Monoclinic NiCuSe2S2 from first principles

The starting structure is that of CuS2 (Pnnm), with 1/2 of the S replaced by Se and 1/2 of the Cu replaced by Ni in one ordered arrangement.

Method
We optimised the atoms and lattice with plane-wave PBEsol in VASP, keeping the symmetry. For comparison we relaxed it with the machine-learned potential PET-OMat-S.

Computing times, on virtual CPUs of a shared server
Method | k-points | One run
PBEsol (VASP) | 7×9×6 | 2.8 min on 1 CPU
PET-OMat-S | n/a | under 1 s on 1 CPU
One run is the wall time to compute the 6-atom cell from scratch, at fixed geometry with those k-points, plus any analysis of its bands, orbitals and charges, which differs between methods.

The density of states is a broadened average over interpolated bands, and can be 20% or more from the value at the Fermi level itself. The properties listed below are for a state with no moment on Ni. The formation energy's elemental references include the S8 molecule.

Structure
The crystal is monoclinic (P2/m). Its primitive cell in POSCAR format:
NiCuSe2S2
1.0
4.7868 0 -0.0227
0 3.6376 0
-0.0266 0 5.7518
S Ni Cu Se
2 1 1 2
Direct
0.1684 0 0.3852
0.8316 0 0.6148
0 0 0
0.5 0.5 0.5
0.2939 0.5 0.8842
0.7061 0.5 0.1158

Properties
Property | Method and value
Formation energy (eV/atom) | PBEsol gives −0.214, PET-OMat-S gives −0.152
Volume per atom (Å³) | PBEsol gives 16.69, PET-OMat-S gives 17.57
Bulk modulus (GPa) | PBEsol gives 98, PET-OMat-S gives 79
Density of states at E_F (states/eV per atom) | PBEsol gives 0.54
Shear modulus (GPa) | PBEsol gives 32, PET-OMat-S gives 16
Highest phonon at Γ (cm⁻¹) | PBEsol gives 399, PET-OMat-S gives 393

It has no band gap in PBEsol.

Stability
At 0 K, PBEsol finds no imaginary vibration at the zone centre, though PET-OMat-S finds it unstable, with imaginary vibration in a supercell of 48 atoms (down to 29i cm⁻¹).